Relaxed structures: Ru3CoRh2Al6

In Ru3CoRh2Al6, one Co atom in 4 was replaced by Ni, Ir or Pt. All runs used one cell of 48 atoms, in which the atoms and the lattice relaxed.

Ru3CoRh2Al6 (started in Cmmm), relaxed in SOGGA (VASP):
{"group": "P2/m", "cell": {"a": 4.167, "b": 5.901, "c": 6.585, "beta": 108.41}, "sites": [["Al", "2j", 0.5, 0.2495, 0], ["Al", "4o", 0.1645, 0.2519, 0.329], ["Co", "1a", 0, 0, 0], ["Rh", "2m", 0.3341, 0, 0.6681], ["Ru", "1b", 0, 0.5, 0], ["Ru", "2n", 0.3332, 0.5, 0.6663]]}

Ni substituting for Co in Ru3CoRh2Al6 (Cmmm), 1 in 4, relaxed in r2SCAN (our DFT code):
{"group": "C2/m", "cell": {"a": 13.244, "b": 11.829, "c": 8.886, "beta": 116.56}, "sites": [["Al", "8j", 0.1235, 0.3732, 0.4176], ["Al", "8j", 0.1248, 0.3744, 0.7499], ["Al", "8j", 0.1248, 0.1278, 0.4165], ["Al", "8j", 0.1261, 0.1263, 0.7527], ["Al", "8j", 0.1263, 0.3735, 0.0822], ["Al", "8j", 0.1265, 0.1266, 0.0824], ["Co", "2d", 0, 0.5, 0.5], ["Co", "4i", 0.2498, 0, 0.9997], ["Ni", "2c", 0, 0, 0.5], ["Rh", "4i", 0.0009, 0.5, 0.8325], ["Rh", "4i", 0.0009, 0, 0.8317], ["Rh", "4i", 0.2481, 0, 0.6667], ["Rh", "4i", 0.2491, 0.5, 0.6673], ["Ru", "4e", 0.25, 0.25, 0], ["Ru", "4h", 0, 0.2485, 0.5], ["Ru", "8j", 0.0001, 0.2499, 0.1666], ["Ru", "8j", 0.2497, 0.2496, 0.6668]]}

Ni substituting for Co in Ru3CoRh2Al6 (Cmmm), 1 in 4, relaxed in PBEsol (our DFT code) (doubtful: it relaxed to a cell whose proportions differ from the given one's by over 8%):
{"group": "C2/m", "cell": {"a": 13.218, "b": 11.81, "c": 8.866, "beta": 116.55}, "sites": [["Al", "8j", 0.1233, 0.3737, 0.4177], ["Al", "8j", 0.1247, 0.1274, 0.4166], ["Al", "8j", 0.1248, 0.375, 0.7499], ["Al", "8j", 0.126, 0.1258, 0.7525], ["Al", "8j", 0.1264, 0.3739, 0.0822], ["Al", "8j", 0.1266, 0.1262, 0.0823], ["Co", "2d", 0, 0.5, 0.5], ["Co", "4i", 0.2497, 0, 0.9996], ["Ni", "2c", 0, 0, 0.5], ["Rh", "4i", 0.0006, 0, 0.8318], ["Rh", "4i", 0.0007, 0.5, 0.8328], ["Rh", "4i", 0.2484, 0, 0.6664], ["Rh", "4i", 0.2494, 0.5, 0.6671], ["Ru", "4e", 0.25, 0.25, 0], ["Ru", "4h", 0, 0.2485, 0.5], ["Ru", "8j", 0.0001, 0.2499, 0.1666], ["Ru", "8j", 0.2497, 0.2496, 0.6668]]}

Ni substituting for Co in Ru3CoRh2Al6 (Cmmm), 1 in 4, relaxed in SOGGA (VASP):
{"group": "C2/m", "cell": {"a": 13.191, "b": 11.792, "c": 8.847, "beta": 116.55}, "sites": [["Al", "8j", 0.1234, 0.3738, 0.4177], ["Al", "8j", 0.1247, 0.1272, 0.4167], ["Al", "8j", 0.1248, 0.3752, 0.7499], ["Al", "8j", 0.126, 0.1256, 0.7524], ["Al", "8j", 0.1264, 0.3741, 0.0822], ["Al", "8j", 0.1266, 0.1261, 0.0824], ["Co", "2d", 0, 0.5, 0.5], ["Co", "4i", 0.2497, 0, 0.9996], ["Ni", "2c", 0, 0, 0.5], ["Rh", "4i", 0.0005, 0, 0.8319], ["Rh", "4i", 0.0006, 0.5, 0.8329], ["Rh", "4i", 0.2485, 0, 0.6664], ["Rh", "4i", 0.2495, 0.5, 0.667], ["Ru", "4e", 0.25, 0.25, 0], ["Ru", "4h", 0, 0.2486, 0.5], ["Ru", "8j", 0.0001, 0.2499, 0.1666], ["Ru", "8j", 0.2497, 0.2496, 0.6668]]}

Ni substituting for Co in Ru3CoRh2Al6 (Cmmm), 1 in 4, relaxed in HSE06 (our DFT code):
{"group": "C2/m", "cell": {"a": 13.232, "b": 11.75, "c": 8.881, "beta": 116.55}, "sites": [["Al", "8j", 0.1239, 0.3718, 0.4175], ["Al", "8j", 0.1248, 0.3728, 0.7499], ["Al", "8j", 0.1253, 0.1294, 0.4162], ["Al", "8j", 0.1261, 0.372, 0.0824], ["Al", "8j", 0.1262, 0.128, 0.7531], ["Al", "8j", 0.1263, 0.1281, 0.0827], ["Co", "2d", 0, 0.5, 0.5], ["Co", "4i", 0.2499, 0, 0.9998], ["Ni", "2c", 0, 0, 0.5], ["Rh", "4i", 0.0013, 0.5, 0.8322], ["Rh", "4i", 0.0014, 0, 0.8317], ["Rh", "4i", 0.2478, 0, 0.6671], ["Rh", "4i", 0.2487, 0.5, 0.6675], ["Ru", "4e", 0.25, 0.25, 0], ["Ru", "4h", 0, 0.2488, 0.5], ["Ru", "8j", 0, 0.2501, 0.8333], ["Ru", "8j", 0.2496, 0.2496, 0.6669]]}

Ir substituting for Co in Ru3CoRh2Al6 (Cmmm), 1 in 4, relaxed in r2SCAN (our DFT code):
{"group": "C2/m", "cell": {"a": 13.247, "b": 11.87, "c": 8.888, "beta": 116.54}, "sites": [["Al", "8j", 0.1236, 0.3737, 0.4176], ["Al", "8j", 0.1248, 0.3748, 0.75], ["Al", "8j", 0.1249, 0.1285, 0.4165], ["Al", "8j", 0.1261, 0.127, 0.7528], ["Al", "8j", 0.1265, 0.1266, 0.0823], ["Al", "8j", 0.1266, 0.3738, 0.0823], ["Co", "2d", 0, 0.5, 0.5], ["Co", "4i", 0.2495, 0.5, 0.999], ["Ir", "2c", 0, 0, 0.5], ["Rh", "4i", 0.0008, 0.5, 0.8327], ["Rh", "4i", 0.001, 0, 0.8348], ["Rh", "4i", 0.2488, 0.5, 0.6676], ["Rh", "4i", 0.2496, 0.5, 0.3317], ["Ru", "4e", 0.25, 0.25, 0], ["Ru", "4h", 0, 0.252, 0.5], ["Ru", "8j", 0.0001, 0.2505, 0.166], ["Ru", "8j", 0.2499, 0.2499, 0.3329]]}

Ir substituting for Co in Ru3CoRh2Al6 (Cmmm), 1 in 4, relaxed in PBEsol (our DFT code) (doubtful: it relaxed to a cell whose proportions differ from the given one's by over 8%):
{"group": "C2/m", "cell": {"a": 13.224, "b": 11.849, "c": 8.869, "beta": 116.53}, "sites": [["Al", "8j", 0.1235, 0.374, 0.4177], ["Al", "8j", 0.1247, 0.3752, 0.7499], ["Al", "8j", 0.125, 0.1283, 0.4165], ["Al", "8j", 0.1263, 0.1266, 0.7532], ["Al", "8j", 0.1266, 0.1262, 0.0822], ["Al", "8j", 0.1268, 0.3742, 0.0823], ["Co", "2d", 0, 0.5, 0.5], ["Co", "4i", 0.2494, 0.5, 0.9989], ["Ir", "2c", 0, 0, 0.5], ["Rh", "4i", 0.0004, 0.5, 0.8328], ["Rh", "4i", 0.0006, 0, 0.8345], ["Rh", "4i", 0.249, 0.5, 0.6674], ["Rh", "4i", 0.2497, 0.5, 0.3322], ["Ru", "4e", 0.25, 0.25, 0], ["Ru", "4h", 0, 0.2517, 0.5], ["Ru", "8j", 0.0001, 0.2506, 0.1659], ["Ru", "8j", 0.2499, 0.2499, 0.3328]]}

Ir substituting for Co in Ru3CoRh2Al6 (Cmmm), 1 in 4, relaxed in SOGGA (VASP):
{"group": "C2/m", "cell": {"a": 13.197, "b": 11.83, "c": 8.85, "beta": 116.53}, "sites": [["Al", "8j", 0.1235, 0.3741, 0.4178], ["Al", "8j", 0.1247, 0.3754, 0.7499], ["Al", "8j", 0.1251, 0.1282, 0.4164], ["Al", "8j", 0.1263, 0.1264, 0.7533], ["Al", "8j", 0.1266, 0.126, 0.0822], ["Al", "8j", 0.1268, 0.3743, 0.0823], ["Co", "2d", 0, 0.5, 0.5], ["Co", "4i", 0.2494, 0.5, 0.9989], ["Ir", "2c", 0, 0, 0.5], ["Rh", "4i", 0.0003, 0.5, 0.8329], ["Rh", "4i", 0.0004, 0, 0.8344], ["Rh", "4i", 0.2491, 0.5, 0.6674], ["Rh", "4i", 0.2498, 0.5, 0.3325], ["Ru", "4e", 0.25, 0.25, 0], ["Ru", "4h", 0, 0.2515, 0.5], ["Ru", "8j", 0.0001, 0.2506, 0.1659], ["Ru", "8j", 0.2499, 0.2499, 0.3328]]}

Ir substituting for Co in Ru3CoRh2Al6 (Cmmm), 1 in 4, relaxed in HSE06 (our DFT code):
{"group": "C2/m", "cell": {"a": 13.235, "b": 11.782, "c": 8.883, "beta": 116.52}, "sites": [["Al", "8j", 0.1239, 0.3723, 0.4174], ["Al", "8j", 0.1249, 0.3732, 0.7501], ["Al", "8j", 0.125, 0.1296, 0.4166], ["Al", "8j", 0.1259, 0.1285, 0.7523], ["Al", "8j", 0.1262, 0.1281, 0.0825], ["Al", "8j", 0.1262, 0.3722, 0.0825], ["Co", "2d", 0, 0.5, 0.5], ["Co", "4i", 0.2494, 0.5, 0.999], ["Ir", "2c", 0, 0, 0.5], ["Rh", "4i", 0.0013, 0.5, 0.8325], ["Rh", "4i", 0.0015, 0, 0.835], ["Rh", "4i", 0.2484, 0.5, 0.6678], ["Rh", "4i", 0.2496, 0.5, 0.331], ["Ru", "4e", 0.25, 0.25, 0], ["Ru", "4h", 0, 0.2527, 0.5], ["Ru", "8j", 0.0001, 0.2505, 0.8337], ["Ru", "8j", 0.25, 0.2498, 0.3329]]}

Pt substituting for Co in Ru3CoRh2Al6 (Cmmm), 1 in 4, relaxed in r2SCAN (our DFT code):
{"group": "C2/m", "cell": {"a": 13.268, "b": 11.86, "c": 8.901, "beta": 116.55}, "sites": [["Al", "8j", 0.1236, 0.3733, 0.4177], ["Al", "8j", 0.1245, 0.3746, 0.7498], ["Al", "8j", 0.1264, 0.3737, 0.0821], ["Al", "8j", 0.1265, 0.1269, 0.0825], ["Al", "8j", 0.1266, 0.1302, 0.4152], ["Al", "8j", 0.1274, 0.1282, 0.7561], ["Co", "2d", 0, 0.5, 0.5], ["Co", "4i", 0.2496, 0.5, 0.9991], ["Pt", "2c", 0, 0, 0.5], ["Rh", "4i", 0.0006, 0.5, 0.8324], ["Rh", "4i", 0.0009, 0, 0.8337], ["Rh", "4i", 0.2488, 0.5, 0.6675], ["Rh", "4i", 0.2492, 0, 0.6675], ["Ru", "4e", 0.25, 0.25, 0], ["Ru", "4h", 0, 0.2503, 0.5], ["Ru", "8j", 0.0001, 0.2505, 0.166], ["Ru", "8j", 0.2496, 0.2496, 0.6674]]}

Pt substituting for Co in Ru3CoRh2Al6 (Cmmm), 1 in 4, relaxed in PBEsol (our DFT code) (doubtful: it relaxed to a cell whose proportions differ from the given one's by over 8%):
{"group": "C2/m", "cell": {"a": 13.243, "b": 11.839, "c": 8.882, "beta": 116.54}, "sites": [["Al", "8j", 0.1234, 0.3737, 0.4178], ["Al", "8j", 0.1244, 0.3751, 0.7497], ["Al", "8j", 0.1265, 0.3742, 0.0821], ["Al", "8j", 0.1266, 0.1299, 0.4151], ["Al", "8j", 0.1266, 0.1264, 0.0824], ["Al", "8j", 0.1275, 0.1277, 0.7563], ["Co", "2d", 0, 0.5, 0.5], ["Co", "4i", 0.2496, 0.5, 0.9991], ["Pt", "2c", 0, 0, 0.5], ["Rh", "4i", 0.0002, 0.5, 0.8326], ["Rh", "4i", 0.0006, 0, 0.8334], ["Rh", "4i", 0.249, 0.5, 0.6674], ["Rh", "4i", 0.2491, 0, 0.667], ["Ru", "4e", 0.25, 0.25, 0], ["Ru", "4h", 0, 0.25, 0.5], ["Ru", "8j", 0.0001, 0.2505, 0.1659], ["Ru", "8j", 0.2496, 0.2495, 0.6675]]}

Pt substituting for Co in Ru3CoRh2Al6 (Cmmm), 1 in 4, relaxed in SOGGA (VASP):
{"group": "C2/m", "cell": {"a": 13.215, "b": 11.82, "c": 8.862, "beta": 116.54}, "sites": [["Al", "8j", 0.1235, 0.3738, 0.4178], ["Al", "8j", 0.1244, 0.3753, 0.7497], ["Al", "8j", 0.1266, 0.3744, 0.0821], ["Al", "8j", 0.1266, 0.1297, 0.4152], ["Al", "8j", 0.1266, 0.1262, 0.0824], ["Al", "8j", 0.1275, 0.1275, 0.7563], ["Co", "2d", 0, 0.5, 0.5], ["Co", "4i", 0.2496, 0.5, 0.999], ["Pt", "2c", 0, 0, 0.5], ["Rh", "4i", 0.0001, 0.5, 0.8326], ["Rh", "4i", 0.0004, 0, 0.8333], ["Rh", "4i", 0.249, 0, 0.6667], ["Rh", "4i", 0.2491, 0.5, 0.6673], ["Ru", "4e", 0.25, 0.25, 0], ["Ru", "4h", 0, 0.2498, 0.5], ["Ru", "8j", 0.0001, 0.2505, 0.1659], ["Ru", "8j", 0.2496, 0.2495, 0.6675]]}

Pt substituting for Co in Ru3CoRh2Al6 (Cmmm), 1 in 4, relaxed in HSE06 (our DFT code):
{"group": "C2/m", "cell": {"a": 13.25, "b": 11.784, "c": 8.892, "beta": 116.54}, "sites": [["Al", "8j", 0.1239, 0.372, 0.4175], ["Al", "8j", 0.1246, 0.3731, 0.7498], ["Al", "8j", 0.1261, 0.3723, 0.0823], ["Al", "8j", 0.1262, 0.1283, 0.0827], ["Al", "8j", 0.1267, 0.1314, 0.4151], ["Al", "8j", 0.1274, 0.1297, 0.7558], ["Co", "2d", 0, 0.5, 0.5], ["Co", "4i", 0.2495, 0.5, 0.9991], ["Pt", "2c", 0, 0, 0.5], ["Rh", "4i", 0.001, 0.5, 0.8321], ["Rh", "4i", 0.0014, 0, 0.8338], ["Rh", "4i", 0.2484, 0.5, 0.6677], ["Rh", "4i", 0.2491, 0, 0.6681], ["Ru", "4e", 0.25, 0.25, 0], ["Ru", "4h", 0, 0.2508, 0.5], ["Ru", "8j", 0, 0.2505, 0.8338], ["Ru", "8j", 0.2496, 0.2497, 0.6674]]}
